Relaxed structures: Ag3Cu3Ga2

In Ag3Cu3Ga2, every Cu atom was replaced by Li or Zn. Each began in the structure of Ag3Cu3Ga2, and the atoms and the lattice relaxed within its symmetry.

Ag3Li3Ga2 (P-6m2), held on the lattice of Ag3Cu3Ga2, relaxed in PBEsol (GPAW):
{"group": "P-6m2", "cell": {"a": 5.522, "c": 4.359}, "sites": [["Ag", "3j", 0.5008, 0.0017, 0], ["Ga", "1a", 0, 0, 0], ["Ga", "1d", "1/3", "2/3", 0.5], ["Li", "3k", 0.3332, 0.1666, 0.5]]}
